Monoclinic Ge4Se5S from first principles

This crystal was derived from Sn4Se5S (C2/m) by replacing Sn by Ge.

GPAW relaxed the cell in PBEsol, with GPAW's PBE PAW data sets, plane waves to 550 eV, Gaussian smearing of 0.1 eV. That geometry also served for the hybrid HSE06 (VASP). A copy was also relaxed with the machine-learned potential MACE-MPA-0.

Computing times, on virtual CPUs of a shared Intel Xeon server
Method | k-points | One run
PBEsol (GPAW) | 8×4×8 | 2.7 min on 6 CPUs
r2SCAN-L (VASP) | 8×4×8 | not given
HSE06 (VASP) | 8×4×8 | not given
MACE-MPA-0 | n/a | under 1 s on 1 CPU
One run is the wall time to compute the 10-atom cell from scratch, at fixed geometry with those k-points, plus any analysis of its bands, orbitals and charges, which differs between methods. HSE06 (VASP) takes its exact exchange from every second k-point along each axis.

A machine-learned potential finds that this structure, once disturbed, distorts and gains at least 7 meV per atom. The formation energy's elemental references include the S8 molecule. HSE06 tends to make a metal's bands too wide and its moments too large, so a GGA is often nearer to measurement. The density of states is a broadened average over interpolated bands, and can be 20% or more from the value at the Fermi level itself.

The crystal is monoclinic, C2/m (No. 12), with a = 16.141 Å, b = 3.645 Å, c = 7.572 Å, β = 102.9°. Its sites are S 2c (0, 0, 1/2); Se 2a (0, 0, 0), 4i (0.6688, 0, 0.328), 4i (0.3325, 0, 0.186); Ge 4i (0.1677, 0, 0.573), 4i (0.4911, 0, 0.244).

Property | Method and value
Formation energy (eV/atom) | PBEsol gives −0.203, MACE-MPA-0 gives −0.154
Volume per atom (Å³) | PBEsol gives 21.71, MACE-MPA-0 gives 23.80
Bulk modulus (GPa) | MACE-MPA-0 gives 28
Density of states at E_F (states/eV per atom) | PBEsol gives 0.32, HSE06 gives 0.23

It has no band gap in PBEsol, and the states at the Fermi level are mainly Se p and Ge s. It has none in HSE06 either.

At 0 K, MACE-MPA-0 finds it unstable, with imaginary vibration at the zone centre (down to 75i cm⁻¹).